Relaxed structures: BaPd2

Biaxial strain was applied to BaPd2 in the (001) plane. Positive strain is tensile. The atoms and the rest of the lattice relaxed, so that the only stress is the imposed one.

BaPd2 (Fd-3m), relaxed in RPBE (SIESTA):
{"group": "Fd-3m", "origin": 2, "cell": {"a": 8.19}, "sites": [["Ba", "8a", 0.125, 0.125, 0.125], ["Pd", "16d", 0, 0, 0.5]]}

BaPd2 (Fd-3m), +0.8% biaxial strain in the (001) plane, relaxed in r2SCAN (VASP):
{"group": "I4_1/amd", "origin": 2, "cell": {"a": 5.715, "c": 7.934}, "sites": [["Ba", "4b", 0, 0.25, 0.375], ["Pd", "8c", 0, 0, 0]]}

BaPd2 (Fd-3m), +0.8% biaxial strain in the (001) plane, relaxed in PBEsol (GPAW):
{"group": "I4_1/amd", "origin": 2, "cell": {"a": 5.658, "c": 7.859}, "sites": [["Ba", "4b", 0, 0.25, 0.375], ["Pd", "8c", 0, 0, 0]]}

BaPd2 (Fd-3m), +0.8% biaxial strain in the (001) plane, relaxed in RPBE (SIESTA):
{"group": "I4_1/amd", "origin": 2, "cell": {"a": 5.837, "c": 8.106}, "sites": [["Ba", "4b", 0, 0.25, 0.375], ["Pd", "8c", 0, 0, 0]]}

BaPd2 (Fd-3m), +1.6% biaxial strain in the (001) plane, relaxed in r2SCAN (VASP):
{"group": "I4_1/amd", "origin": 2, "cell": {"a": 5.76, "c": 7.854}, "sites": [["Ba", "4b", 0, 0.25, 0.375], ["Pd", "8c", 0, 0, 0]]}

BaPd2 (Fd-3m), +1.6% biaxial strain in the (001) plane, relaxed in PBEsol (GPAW):
{"group": "I4_1/amd", "origin": 2, "cell": {"a": 5.703, "c": 7.784}, "sites": [["Ba", "4b", 0, 0.25, 0.375], ["Pd", "8c", 0, 0, 0]]}

BaPd2 (Fd-3m), +1.6% biaxial strain in the (001) plane, relaxed in RPBE (SIESTA):
{"group": "I4_1/amd", "origin": 2, "cell": {"a": 5.883, "c": 8.027}, "sites": [["Ba", "4b", 0, 0.25, 0.375], ["Pd", "8c", 0, 0, 0]]}

BaPd2 (Fd-3m), +2.4% biaxial strain in the (001) plane, relaxed in r2SCAN (VASP):
{"group": "I4_1/amd", "origin": 2, "cell": {"a": 5.805, "c": 7.777}, "sites": [["Ba", "4b", 0, 0.25, 0.375], ["Pd", "8c", 0, 0, 0]]}

BaPd2 (Fd-3m), +2.4% biaxial strain in the (001) plane, relaxed in PBEsol (GPAW):
{"group": "I4_1/amd", "origin": 2, "cell": {"a": 5.747, "c": 7.711}, "sites": [["Ba", "4b", 0, 0.25, 0.375], ["Pd", "8c", 0, 0, 0]]}

BaPd2 (Fd-3m), +2.4% biaxial strain in the (001) plane, relaxed in RPBE (SIESTA):
{"group": "I4_1/amd", "origin": 2, "cell": {"a": 5.93, "c": 7.953}, "sites": [["Ba", "4b", 0, 0.25, 0.375], ["Pd", "8c", 0, 0, 0]]}

BaPd2 (Fd-3m), +2.4% biaxial strain in the (001) plane, other dimensions held, relaxed in r2SCAN (VASP):
{"group": "I4_1/amd", "origin": 2, "cell": {"a": 5.805, "c": 8.018}, "sites": [["Ba", "4b", 0, 0.25, 0.375], ["Pd", "8c", 0, 0, 0]]}

BaPd2 (Fd-3m), +2.4% biaxial strain in the (001) plane, other dimensions held, relaxed in PBEsol (GPAW):
{"group": "I4_1/amd", "origin": 2, "cell": {"a": 5.747, "c": 7.938}, "sites": [["Ba", "4b", 0, 0.25, 0.375], ["Pd", "8c", 0, 0, 0]]}

BaPd2 (Fd-3m), +2.4% biaxial strain in the (001) plane, other dimensions held, relaxed in RPBE (SIESTA):
{"group": "I4_1/amd", "origin": 2, "cell": {"a": 5.93, "c": 8.189}, "sites": [["Ba", "4b", 0, 0.25, 0.375], ["Pd", "8c", 0, 0, 0]]}
